Relaxed structures: Sc6In2O

One point defect at a time was put into Sc6In2O: O vacancy; Sc vacancy; In interstitial. The perfect cell has 36 atoms. Its lattice was held, and the atoms relaxed.

A neutral O vacancy in Sc6In2O (Fm-3m), 36-atom cell, relaxed in r2SCAN:
{"group": "Pm-3m", "cell": {"a": 8.974}, "sites": [["In", "8g", 0.2508, 0.2508, 0.2508], ["O", "3c", 0, 0.5, 0.5], ["Sc", "6e", 0, 0, 0.2485], ["Sc", "6f", 0.2471, 0.5, 0.5], ["Sc", "12h", 0, 0.2529, 0.5]]}

A neutral O vacancy in Sc6In2O (Fm-3m), 36-atom cell, relaxed in PBEsol:
{"group": "Pm-3m", "cell": {"a": 8.879}, "sites": [["In", "8g", 0.2507, 0.2507, 0.2507], ["O", "3c", 0, 0.5, 0.5], ["Sc", "6e", 0, 0, 0.2481], ["Sc", "6f", 0.2469, 0.5, 0.5], ["Sc", "12h", 0, 0.2528, 0.5]]}

A neutral Sc vacancy in Sc6In2O (Fm-3m), 36-atom cell, relaxed in r2SCAN:
{"group": "P4mm", "cell": {"a": 8.974, "c": 8.974}, "sites": [["In", "4d", 0.2461, 0.2461, 0.7501], ["In", "4d", 0.2521, 0.2521, 0.25], ["O", "1a", 0, 0, 0.0005], ["O", "1b", 0.5, 0.5, 0.0121], ["O", "2c", 0, 0.5, 0.4966], ["Sc", "1a", 0, 0, 0.2486], ["Sc", "1a", 0, 0, 0.7523], ["Sc", "1b", 0.5, 0.5, 0.2558], ["Sc", "2c", 0, 0.5, 0.2488], ["Sc", "2c", 0, 0.5, 0.7474], ["Sc", "4e", 0, 0.2479, 0.9998], ["Sc", "4e", 0, 0.2536, 0.4996], ["Sc", "4f", 0.2479, 0.5, 0.5095], ["Sc", "4f", 0.2599, 0.5, 0.9889]]}

A neutral Sc vacancy in Sc6In2O (Fm-3m), 36-atom cell, relaxed in PBEsol:
{"group": "P4mm", "cell": {"a": 8.879, "c": 8.879}, "sites": [["In", "4d", 0.2464, 0.2464, 0.7504], ["In", "4d", 0.2523, 0.2523, 0.2501], ["O", "1a", 0, 0, 0.0004], ["O", "1b", 0.5, 0.5, 0.0072], ["O", "2c", 0, 0.5, 0.497], ["Sc", "1a", 0, 0, 0.248], ["Sc", "1a", 0, 0, 0.7531], ["Sc", "1b", 0.5, 0.5, 0.2542], ["Sc", "2c", 0, 0.5, 0.2504], ["Sc", "2c", 0, 0.5, 0.7459], ["Sc", "4e", 0, 0.2477, 0.0001], ["Sc", "4e", 0, 0.2537, 0.4994], ["Sc", "4f", 0.2481, 0.5, 0.5094], ["Sc", "4f", 0.2597, 0.5, 0.9899]]}

A neutral In interstitial in Sc6In2O (Fm-3m), 36-atom cell, relaxed in r2SCAN:
{"group": "P-42m", "cell": {"a": 8.974, "c": 8.974}, "sites": [["In", "1b", 0.5, 0.5, 0.5], ["In", "1c", 0, 0, 0.5], ["In", "1d", 0.5, 0.5, 0], ["In", "2e", 0, 0.5, 0], ["In", "2f", 0, 0.5, 0.5], ["In", "2g", 0, 0, 0.1455], ["O", "4n", 0.2569, 0.2569, 0.7442], ["Sc", "4n", 0.2209, 0.2209, 0.9971], ["Sc", "4n", 0.2599, 0.2599, 0.4986], ["Sc", "8o", 0.0077, 0.2786, 0.7298], ["Sc", "8o", 0.259, 0.4987, 0.7688]]}

A neutral In interstitial in Sc6In2O (Fm-3m), 36-atom cell, relaxed in PBEsol:
{"group": "P-42m", "cell": {"a": 8.879, "c": 8.879}, "sites": [["In", "1b", 0.5, 0.5, 0.5], ["In", "1c", 0, 0, 0.5], ["In", "1d", 0.5, 0.5, 0], ["In", "2e", 0, 0.5, 0], ["In", "2f", 0, 0.5, 0.5], ["In", "2g", 0, 0, 0.145], ["O", "4n", 0.2561, 0.2561, 0.7453], ["Sc", "4n", 0.2235, 0.2235, 0.9967], ["Sc", "4n", 0.2576, 0.2576, 0.4992], ["Sc", "8o", 0.0075, 0.2786, 0.731], ["Sc", "8o", 0.2582, 0.4988, 0.7651]]}
